Relaxed structures: Ga2NAs

One point defect at a time was put into Ga2NAs: As vacancy; Ga-on-As antisite. The perfect cell has 28 atoms. Its lattice was held, and the atoms relaxed.

A neutral As vacancy in Ga2NAs (R3m), 28-atom cell, relaxed in r2SCAN (VASP):
{"group": "R3", "cell": {"a": 9.511, "c": 17.991}, "sites": [["As", "9b", 0.0689, 0.2539, 0.6117], ["As", "9b", 0.1436, 0.7334, 0.9475], ["Ga", "3a", 0, 0, 0.103], ["Ga", "3a", 0, 0, 0.5543], ["Ga", "9b", 0.0488, 0.2381, 0.7482], ["Ga", "9b", 0.0652, 0.2481, 0.2256], ["Ga", "9b", 0.1362, 0.7092, 0.0847], ["Ga", "9b", 0.1821, 0.7005, 0.5541], ["N", "3a", 0, 0, 0.4458], ["N", "9b", 0.0511, 0.2357, 0.1151], ["N", "9b", 0.1493, 0.7143, 0.4457]]}

A neutral As vacancy in Ga2NAs (R3m), 28-atom cell, relaxed in PBEsol (VASP):
{"group": "R3", "cell": {"a": 9.461, "c": 18.063}, "sites": [["As", "9b", 0.0718, 0.2551, 0.6121], ["As", "9b", 0.1443, 0.7352, 0.9478], ["Ga", "3a", 0, 0, 0.1045], ["Ga", "3a", 0, 0, 0.5537], ["Ga", "9b", 0.0487, 0.2386, 0.7483], ["Ga", "9b", 0.0675, 0.25, 0.2252], ["Ga", "9b", 0.1361, 0.7091, 0.0851], ["Ga", "9b", 0.1824, 0.1498, 0.8865], ["N", "3a", 0, 0, 0.4456], ["N", "9b", 0.0512, 0.2361, 0.1152], ["N", "9b", 0.1489, 0.7144, 0.4454]]}

A neutral Ga-on-As antisite in Ga2NAs (R3m), 28-atom cell, relaxed in r2SCAN (VASP):
{"group": "R3", "cell": {"a": 9.511, "c": 17.991}, "sites": [["As", "9b", 0.0595, 0.2453, 0.6153], ["As", "9b", 0.1453, 0.7239, 0.9483], ["Ga", "3a", 0, 0, 0.088], ["Ga", "3a", 0, 0, 0.5551], ["Ga", "3a", 0, 0, 0.958], ["Ga", "9b", 0.0468, 0.2409, 0.7508], ["Ga", "9b", 0.0568, 0.2457, 0.2246], ["Ga", "9b", 0.1444, 0.7166, 0.0844], ["Ga", "9b", 0.1511, 0.7093, 0.5501], ["N", "3a", 0, 0, 0.4469], ["N", "9b", 0.0505, 0.2446, 0.117], ["N", "9b", 0.141, 0.7142, 0.4434]]}

A neutral Ga-on-As antisite in Ga2NAs (R3m), 28-atom cell, relaxed in PBEsol (VASP):
{"group": "R3", "cell": {"a": 9.461, "c": 18.063}, "sites": [["As", "9b", 0.0639, 0.248, 0.6154], ["As", "9b", 0.1467, 0.7274, 0.9489], ["Ga", "3a", 0, 0, 0.0912], ["Ga", "3a", 0, 0, 0.5544], ["Ga", "3a", 0, 0, 0.9612], ["Ga", "9b", 0.0474, 0.242, 0.7508], ["Ga", "9b", 0.0604, 0.2483, 0.2245], ["Ga", "9b", 0.1442, 0.7167, 0.085], ["Ga", "9b", 0.1533, 0.7068, 0.548], ["N", "3a", 0, 0, 0.4467], ["N", "9b", 0.051, 0.2436, 0.1174], ["N", "9b", 0.1415, 0.7143, 0.4423]]}
